Crystal record: PdNi5 (P2/m)

The starting structure is that of Ni (Fm-3m), with 1/6 of the Ni replaced by Pd in one ordered arrangement.

The geometry is from PBEsol (VASP, 450 eV cutoff) under symmetry constraints. Single-point runs followed with r2SCAN (VASP). Values from the machine-learned potential MACE-MPA-0 follow a separate relaxation.

Computing times, on virtual CPUs of a shared server
Method | k-points | One run
PBEsol (VASP) | 9×15×6 | 2.7 min on 4 CPUs
r2SCAN (VASP) | 9×15×6 | 7.5 min on 8 CPUs
MACE-MPA-0 | n/a | under 1 s on 1 CPU
One run is the wall time to compute the 6-atom cell from scratch, at fixed geometry with those k-points, plus any analysis of its bands, orbitals and charges, which differs between methods.

The density of states is a broadened average over interpolated bands, and can be 20% or more from the value at the Fermi level itself. Bulk PdNi5 was computed with parallel spins. At its relaxed geometry under PBEsol, the lower of two antiparallel starts ends about 30 meV per magnetic atom higher, and no other order was tried.

The crystal is monoclinic (P2/m). Its primitive cell in POSCAR format:
PdNi5
1.0
4.3261 0 -0.0256
0 2.5393 0
-0.0361 0 6.1074
Ni Pd
5 1
Direct
0.5 0.5 0
0.3397 0 0.6637
0.1711 0.5 0.3447
0.8289 0.5 0.6553
0.6603 0 0.3363
0 0 0

Property | Method and value
Formation energy (eV/atom) | PBEsol gives 0.044, MACE-MPA-0 gives 0.041
Spin moment per atom (μB) | PBEsol gives 0.59, r2SCAN gives 0.67
Volume per atom (Å³) | PBEsol gives 11.18, MACE-MPA-0 gives 11.76
Bulk modulus (GPa) | MACE-MPA-0 gives 203
Density of states at E_F (states/eV per atom) | PBEsol gives 1.66, r2SCAN gives 1.24
Highest phonon at Γ (cm⁻¹) | PBEsol gives 307, MACE-MPA-0 gives 275

It has no band gap in PBEsol, and the states at the Fermi level are mainly Ni d. PBEsol in the program GPAW has no result, as it didn't converge within the allowed steps.

At 0 K, PBEsol finds no imaginary vibration at the zone centre. In PBEsol it is unstable against its elements.